Relaxed structures: Ba6HfO8

One point defect at a time was put into Ba6HfO8: O vacancy (5-fold site); Ba interstitial; Ar interstitial. The perfect cell has 30 atoms. Its lattice was held, and the atoms relaxed.

A neutral O vacancy (5-fold site) in Ba6HfO8 (Fm-3m), 30-atom cell, relaxed in r2SCAN (VASP):
{"group": "Amm2", "cell": {"a": 10.753, "b": 10.753, "c": 10.753}, "sites": [["Ba", "4c", 0.2363, 0, 0.737], ["Ba", "4c", 0.2385, 0, 0.2584], ["Ba", "4d", 0, 0.25, 0.249], ["Ba", "4e", 0.5, 0.2432, 0.2452], ["Ba", "8f", 0.2582, 0.2342, 0.9971], ["Hf", "2a", 0, 0, 0.0023], ["Hf", "2b", 0.5, 0, 0.4831], ["O", "2a", 0, 0, 0.2033], ["O", "2a", 0, 0, 0.8042], ["O", "2b", 0.5, 0, 0.3003], ["O", "4c", 0.1945, 0, 0.0072], ["O", "4c", 0.3058, 0, 0.5024], ["O", "4d", 0, 0.1982, 0.0006], ["O", "4e", 0.5, 0.189, 0.5146], ["O", "8f", 0.2506, 0.2494, 0.2474]]}

A neutral O vacancy (5-fold site) in Ba6HfO8 (Fm-3m), 30-atom cell, relaxed in PBEsol (VASP):
{"group": "Amm2", "cell": {"a": 10.655, "b": 10.655, "c": 10.655}, "sites": [["Ba", "4c", 0.2358, 0, 0.7356], ["Ba", "4c", 0.2383, 0, 0.2593], ["Ba", "4d", 0, 0.2499, 0.249], ["Ba", "4e", 0.5, 0.2429, 0.2453], ["Ba", "8f", 0.2583, 0.2336, 0.997], ["Hf", "2a", 0, 0, 0.0023], ["Hf", "2b", 0.5, 0, 0.4843], ["O", "2a", 0, 0, 0.2043], ["O", "2a", 0, 0, 0.8028], ["O", "2b", 0.5, 0, 0.2997], ["O", "4c", 0.1961, 0, 0.0076], ["O", "4c", 0.3044, 0, 0.5024], ["O", "4d", 0, 0.1992, 0.0005], ["O", "4e", 0.5, 0.1908, 0.5154], ["O", "8f", 0.2507, 0.2496, 0.2472]]}

A neutral Ba interstitial in Ba6HfO8 (Fm-3m), 30-atom cell, spin-polarized, relaxed in r2SCAN (VASP):
{"group": "P4/mmm", "cell": {"a": 7.604, "c": 10.753}, "sites": [["Ba", "1b", 0, 0, 0.5], ["Ba", "2e", 0, 0.5, 0.5], ["Ba", "2f", 0, 0.5, 0], ["Ba", "8r", 0.2535, 0.2535, 0.2458], ["Hf", "1a", 0, 0, 0], ["Hf", "1d", 0.5, 0.5, 0.5], ["O", "2g", 0, 0, 0.2058], ["O", "2h", 0.5, 0.5, 0.3045], ["O", "4i", 0, 0.5, 0.2473], ["O", "4j", 0.1967, 0.1967, 0], ["O", "4k", 0.2972, 0.2972, 0.5]]}

A neutral Ba interstitial in Ba6HfO8 (Fm-3m), 30-atom cell, spin-polarized, relaxed in PBEsol (VASP):
{"group": "P4/mmm", "cell": {"a": 7.534, "c": 10.655}, "sites": [["Ba", "1b", 0, 0, 0.5], ["Ba", "2e", 0, 0.5, 0.5], ["Ba", "2f", 0, 0.5, 0], ["Ba", "8r", 0.2536, 0.2536, 0.2457], ["Hf", "1a", 0, 0, 0], ["Hf", "1d", 0.5, 0.5, 0.5], ["O", "2g", 0, 0, 0.2078], ["O", "2h", 0.5, 0.5, 0.3033], ["O", "4i", 0, 0.5, 0.2474], ["O", "4j", 0.1979, 0.1979, 0], ["O", "4k", 0.2955, 0.2955, 0.5]]}

A neutral Ar interstitial in Ba6HfO8 (Fm-3m), 30-atom cell, relaxed in r2SCAN (VASP):
{"group": "P4/mmm", "cell": {"a": 7.604, "c": 10.753}, "sites": [["Ar", "1b", 0, 0, 0.5], ["Ba", "2e", 0, 0.5, 0.5], ["Ba", "2f", 0, 0.5, 0], ["Ba", "8r", 0.2506, 0.2506, 0.2494], ["Hf", "1a", 0, 0, 0], ["Hf", "1d", 0.5, 0.5, 0.5], ["O", "2g", 0, 0, 0.1974], ["O", "2h", 0.5, 0.5, 0.3004], ["O", "4i", 0, 0.5, 0.2502], ["O", "4j", 0.1991, 0.1991, 0], ["O", "4k", 0.3021, 0.3021, 0.5]]}

A neutral Ar interstitial in Ba6HfO8 (Fm-3m), 30-atom cell, relaxed in PBEsol (VASP):
{"group": "P4/mmm", "cell": {"a": 7.534, "c": 10.655}, "sites": [["Ar", "1b", 0, 0, 0.5], ["Ba", "2e", 0, 0.5, 0.5], ["Ba", "2f", 0, 0.5, 0], ["Ba", "8r", 0.2506, 0.2506, 0.2494], ["Hf", "1a", 0, 0, 0], ["Hf", "1d", 0.5, 0.5, 0.5], ["O", "2g", 0, 0, 0.1987], ["O", "2h", 0.5, 0.5, 0.2993], ["O", "4i", 0, 0.5, 0.2502], ["O", "4j", 0.2003, 0.2003, 0], ["O", "4k", 0.3009, 0.3009, 0.5]]}
